Relaxed structures: Pb8S5Se3

One point defect at a time was put into Pb8S5Se3: S vacancy (site 3 of 4); S vacancy (site 4 of 4); Pb vacancy (site 3 of 3). The perfect cell has 32 atoms. Its lattice was held, and the atoms relaxed.

A neutral S vacancy (site 3 of 4) in Pb8S5Se3 (P2/m), 32-atom cell, relaxed in r2SCAN:
31
Lattice="4.9376 0 6.9863 0 -8.556 0 9.8766 0 -6.9874" pbc="T T T"
Pb 7.396 -6.389 -5.203
Pb 7.398 -2.167 -5.2
Pb 11.131 -8.52 -5.109
S 8.632 -8.554 -3.499
S 4.938 -6.412 -3.494
S 8.631 -4.282 -3.492
S 4.938 -2.142 -3.494
Pb 9.928 -6.384 -1.823
Pb 6.125 -4.278 -1.78
Pb 13.521 -4.297 -1.792
Pb 9.89 -2.18 -1.788
Pb 6.186 -0.001 -1.825
Se 3.701 -8.549 0.021
Se 11.113 -8.549 -0.022
Se 0 -6.417 0
Se 7.407 -6.41 -0.001
S 3.703 -4.286 0.025
S 11.111 -4.286 -0.026
Se 0 -2.153 0
Se 7.407 -2.141 -0.001
Pb 4.886 -6.384 1.822
Pb 1.293 -4.297 1.791
Pb 8.689 -4.278 1.779
Pb 4.924 -2.18 1.787
Pb 8.628 -0.001 1.824
S 6.182 -8.554 3.498
S 6.184 -4.282 3.491
S 2.469 -2.143 3.493
Pb 3.683 -8.52 5.108
Pb 7.418 -6.389 5.202
Pb 7.416 -2.167 5.199

A neutral S vacancy (site 3 of 4) in Pb8S5Se3 (P2/m), 32-atom cell, relaxed in PBEsol:
31
Lattice="4.8819 0 6.9037 0 -8.4552 0 9.7626 0 -6.9028" pbc="T T T"
Pb 10.997 -8.42 -5.052
Pb 7.302 -6.31 -5.134
Pb 7.299 -2.146 -5.131
S 4.881 -6.337 -3.451
S 8.542 -4.231 -3.455
S 4.881 -2.117 -3.451
S 8.542 -0.001 -3.457
Pb 9.802 -6.307 -1.794
Pb 13.363 -4.252 -1.782
Pb 6.051 -4.223 -1.761
Pb 9.77 -2.15 -1.767
Pb 6.11 -0.005 -1.808
Se 3.656 -8.451 0.016
Se 10.989 -8.451 -0.016
Se 0 -6.345 0
Se 7.322 -6.337 0
S 3.658 -4.235 0.017
S 10.987 -4.235 -0.016
Se 0 -2.118 0
Se 7.322 -2.114 0
Pb 4.842 -6.307 1.795
Pb 1.282 -4.252 1.783
Pb 8.593 -4.223 1.761
Pb 4.874 -2.15 1.768
Pb 8.534 -0.005 1.808
S 6.103 -4.231 3.456
S 2.441 -2.12 3.452
S 6.103 -0.001 3.458
Pb 3.648 -8.42 5.053
Pb 7.343 -6.31 5.135
Pb 7.345 -2.146 5.132

A neutral S vacancy (site 4 of 4) in Pb8S5Se3 (P2/m), 32-atom cell, relaxed in r2SCAN:
{"group": "P2/m", "cell": {"a": 8.555, "b": 8.556, "c": 12.098, "beta": 90.03}, "sites": [["Pb", "2m", 0.0071, 0, 0.7457], ["Pb", "2m", 0.4948, 0, 0.7549], ["Pb", "2n", 0.0086, 0.5, 0.7578], ["Pb", "2n", 0.4954, 0.5, 0.7479], ["Pb", "4o", 0.2465, 0.254, 0.5028], ["Pb", "4o", 0.2507, 0.2575, 0.9962], ["S", "1c", 0, 0, 0.5], ["S", "1d", 0.5, 0, 0], ["S", "1e", 0.5, 0.5, 0], ["S", "1f", 0, 0.5, 0.5], ["S", "1h", 0.5, 0.5, 0.5], ["S", "4o", 0.2512, 0.2507, 0.7493], ["Se", "1a", 0, 0, 0], ["Se", "1g", 0.5, 0, 0.5], ["Se", "4o", 0.2477, 0.2513, 0.2487]]}

A neutral S vacancy (site 4 of 4) in Pb8S5Se3 (P2/m), 32-atom cell, relaxed in PBEsol:
{"group": "P2/m", "cell": {"a": 8.455, "b": 8.455, "c": 11.956, "beta": 90.0}, "sites": [["Pb", "2m", 0.0078, 0, 0.7547], ["Pb", "2m", 0.495, 0, 0.7462], ["Pb", "2n", 0.0091, 0.5, 0.7465], ["Pb", "2n", 0.4953, 0.5, 0.7527], ["Pb", "4o", 0.2471, 0.2532, 0.9974], ["Pb", "4o", 0.2519, 0.2574, 0.5043], ["S", "1a", 0, 0, 0], ["S", "1b", 0, 0.5, 0], ["S", "1e", 0.5, 0.5, 0], ["S", "1g", 0.5, 0, 0.5], ["S", "1h", 0.5, 0.5, 0.5], ["S", "4o", 0.2519, 0.2501, 0.7507], ["Se", "1c", 0, 0, 0.5], ["Se", "1d", 0.5, 0, 0], ["Se", "4o", 0.2478, 0.251, 0.2514]]}

A neutral Pb vacancy (site 3 of 3) in Pb8S5Se3 (P2/m), 32-atom cell, relaxed in r2SCAN:
31
Lattice="4.9376 0 6.9863 0 -8.556 0 9.8766 0 -6.9874" pbc="T T T"
Pb 7.401 -6.414 -5.172
Pb 11.129 -0.045 -5.131
S 8.681 -4.299 -3.564
S 8.657 -8.475 -3.523
S 12.267 -2.131 -3.456
Pb 9.881 -6.416 -1.816
Pb 13.5 -4.235 -1.799
Pb 9.866 -2.197 -1.753
Pb 6.173 -0.047 -1.754
Pb 2.485 -6.413 -1.749
Pb 6.07 -4.246 -1.7
S 3.623 -4.367 -0.218
Se 3.683 -8.456 -0.085
Se 11.122 -8.55 -0.019
Se 7.417 -6.41 -0.023
S 11.165 -4.227 -0.031
Se 7.342 -2.13 0.045
Pb 4.96 -6.4 1.844
Pb 8.606 -4.262 1.811
Pb 1.311 -4.232 1.81
Pb 12.31 -2.214 1.759
Pb 8.556 -0.038 1.822
S 2.481 -6.402 3.475
S 9.864 -6.396 3.499
S 9.886 -2.143 3.47
S 6.25 -8.313 3.562
S 6.347 -4.453 3.608
Pb 3.715 -0.044 5.113
Pb 7.432 -2.237 5.217
Se 4.973 -6.401 6.942
Se 4.951 -2.128 6.966

A neutral Pb vacancy (site 3 of 3) in Pb8S5Se3 (P2/m), 32-atom cell, relaxed in PBEsol:
31
Lattice="4.8819 0 6.9037 0 -8.4552 0 9.7626 0 -6.9028" pbc="T T T"
Pb 7.309 -6.304 -5.131
Pb 7.307 -2.151 -5.141
Pb 11.017 -0.04 -5.087
S 8.538 -8.432 -3.471
S 8.551 -4.232 -3.478
S 12.137 -2.116 -3.416
Pb 9.79 -6.302 -1.781
Pb 6.106 -0.038 -1.754
Pb 2.468 -6.34 -1.733
Pb 6.012 -4.195 -1.691
Pb 9.746 -2.149 -1.743
S 3.583 -4.313 -0.15
Se 3.643 -8.395 -0.049
Se 10.991 -8.439 -0.001
Se 7.332 -6.337 -0.016
S 11 -4.227 -0.008
Se 7.267 -2.113 0.032
Pb 4.897 -6.312 1.793
Pb 1.335 -4.183 1.75
Pb 8.521 -4.205 1.772
Pb 8.46 -0.034 1.803
S 2.451 -6.329 3.434
S 9.765 -2.115 3.442
S 6.167 -8.273 3.523
S 9.747 -6.332 3.455
S 6.215 -4.375 3.564
Pb 3.691 -0.041 5.03
Pb 3.631 -4.192 5.092
Pb 7.345 -2.178 5.142
Se 4.893 -6.335 6.883
Se 4.885 -2.106 6.891
